Relaxed structures: Co2Pt6Ni

One point defect at a time was put into Co2Pt6Ni: Ni-on-Co antisite; Co-on-Pt antisite (next to 2 Co, 2 Ni and 8 Pt); Pt vacancy (next to 3 Co, 1 Ni and 8 Pt). The perfect cell has 27 atoms. Its lattice was held, and the atoms relaxed.

A neutral Ni-on-Co antisite in Co2Pt6Ni (Fmmm), 27-atom cell, spin-polarized, relaxed in r2SCAN:
{"group": "Fmm2", "cell": {"a": 11.335, "b": 11.522, "c": 11.539}, "sites": [["Co", "4a", 0, 0, 0.0036], ["Co", "8c", 0, 0.1658, 0.1629], ["Co", "8c", 0, 0.1679, 0.5007], ["Ni", "4a", 0, 0, 0.334], ["Ni", "4a", 0, 0, 0.6649], ["Ni", "8c", 0, 0.1671, 0.8352], ["Pt", "8d", 0.1568, 0, 0.8334], ["Pt", "8d", 0.1568, 0, 0.4998], ["Pt", "8d", 0.1577, 0, 0.1671], ["Pt", "16e", 0.1565, 0.1671, 0.6669], ["Pt", "16e", 0.1569, 0.1667, 0.3329], ["Pt", "16e", 0.1582, 0.1663, 0]]}

A neutral Ni-on-Co antisite in Co2Pt6Ni (Fmmm), 27-atom cell, spin-polarized, relaxed in PBEsol:
{"group": "Fmm2", "cell": {"a": 11.221, "b": 11.452, "c": 11.473}, "sites": [["Co", "4a", 0, 0, 0.0044], ["Co", "8c", 0, 0.1659, 0.162], ["Co", "8c", 0, 0.1699, 0.5018], ["Ni", "4a", 0, 0, 0.3321], ["Ni", "4a", 0, 0, 0.6653], ["Ni", "8c", 0, 0.1675, 0.8352], ["Pt", "8d", 0.1556, 0, 0.4998], ["Pt", "8d", 0.1574, 0, 0.8338], ["Pt", "8d", 0.1584, 0, 0.1667], ["Pt", "16e", 0.1567, 0.1667, 0.3331], ["Pt", "16e", 0.1569, 0.167, 0.6668], ["Pt", "16e", 0.1584, 0.1662, 0.9999]]}

A neutral Co-on-Pt antisite (next to 2 Co, 2 Ni and 8 Pt) in Co2Pt6Ni (Fmmm), 27-atom cell, spin-polarized, relaxed in r2SCAN:
{"group": "Fmm2", "cell": {"a": 11.522, "b": 11.539, "c": 11.335}, "sites": [["Co", "4a", 0, 0, 0.6704], ["Co", "8c", 0, 0.1626, 0.8323], ["Co", "16e", 0.17, 0.1727, 0.3325], ["Ni", "4a", 0, 0, 0.3342], ["Ni", "8d", 0.1603, 0, 0.8319], ["Pt", "4a", 0, 0, 0.9938], ["Pt", "8c", 0, 0.1669, 0.4896], ["Pt", "8c", 0, 0.1676, 0.1785], ["Pt", "8d", 0.1656, 0, 0.4907], ["Pt", "8d", 0.1678, 0, 0.1795], ["Pt", "16e", 0.1631, 0.1628, 0.6747], ["Pt", "16e", 0.1669, 0.166, 0.992]]}

A neutral Co-on-Pt antisite (next to 2 Co, 2 Ni and 8 Pt) in Co2Pt6Ni (Fmmm), 27-atom cell, spin-polarized, relaxed in PBEsol:
{"group": "Fmm2", "cell": {"a": 11.452, "b": 11.473, "c": 11.221}, "sites": [["Co", "4a", 0, 0, 0.6714], ["Co", "8c", 0, 0.1641, 0.8316], ["Co", "16e", 0.1684, 0.1721, 0.3327], ["Ni", "4a", 0, 0, 0.334], ["Ni", "8d", 0.1602, 0, 0.8317], ["Pt", "4a", 0, 0, 0.9938], ["Pt", "8c", 0, 0.1661, 0.4911], ["Pt", "8c", 0, 0.1675, 0.1778], ["Pt", "8d", 0.1658, 0, 0.4911], ["Pt", "8d", 0.1674, 0, 0.1784], ["Pt", "16e", 0.1637, 0.1633, 0.6752], ["Pt", "16e", 0.1668, 0.1663, 0.9914]]}

A neutral Pt vacancy (next to 3 Co, 1 Ni and 8 Pt) in Co2Pt6Ni (Fmmm), 27-atom cell, spin-polarized, relaxed in r2SCAN:
26
Lattice="5.7612 -5.6677 0 -5.7612 -5.6677 0 0 -5.6677 -5.7694" pbc="T T T"
Ni 0 -16.983 -5.761
Pt 0 -13.144 -5.749
Pt -3.883 -9.56 -5.715
Pt 3.883 -9.56 -5.715
Pt -1.9 -13.148 -3.85
Pt 1.9 -13.148 -3.85
Pt 0 -7.41 -3.854
Co 0 -11.348 -3.792
Pt -1.926 -9.552 -3.849
Pt 1.926 -9.552 -3.849
Co -1.916 -5.652 -3.819
Co 1.916 -5.652 -3.819
Co 0 -5.623 -1.981
Pt -1.879 -3.884 -1.973
Pt 1.879 -3.884 -1.973
Pt 0 -13.161 -1.942
Co -1.92 -11.33 -1.94
Co 1.92 -11.33 -1.94
Pt 0 -9.549 -1.89
Pt -1.923 -7.457 -1.919
Pt 1.923 -7.457 -1.919
Pt -3.841 -7.452 -0.001
Pt 3.841 -7.452 -0.001
Ni -1.925 -5.659 -0.021
Ni 1.925 -5.659 -0.021
Pt 0 -3.888 -0.012

A neutral Pt vacancy (next to 3 Co, 1 Ni and 8 Pt) in Co2Pt6Ni (Fmmm), 27-atom cell, spin-polarized, relaxed in PBEsol:
26
Lattice="5.726 -5.6106 0 -5.726 -5.6106 0 0 -5.6106 -5.7363" pbc="T T T"
Pt 0 -12.994 -5.723
Pt -3.864 -9.456 -5.684
Pt 3.864 -9.456 -5.684
Ni 0 -5.59 -5.684
Pt -1.894 -13.003 -3.827
Pt 1.894 -13.003 -3.827
Co 0 -11.229 -3.777
Pt -1.921 -9.458 -3.823
Pt 1.921 -9.458 -3.823
Pt 0 -7.375 -3.825
Co -1.885 -5.595 -3.794
Co 1.885 -5.595 -3.794
Co 0 -5.577 -2.005
Pt -1.861 -3.846 -1.961
Pt 1.861 -3.846 -1.961
Pt 0 -13.007 -1.929
Co -1.919 -11.217 -1.935
Co 1.919 -11.217 -1.935
Pt 0 -9.464 -1.883
Pt -1.911 -7.381 -1.907
Pt 1.911 -7.381 -1.907
Pt -3.819 -7.382 -0.006
Pt 3.819 -7.382 -0.006
Ni -1.926 -5.601 -0.013
Ni 1.926 -5.601 -0.013
Pt 0 -3.857 -0.02
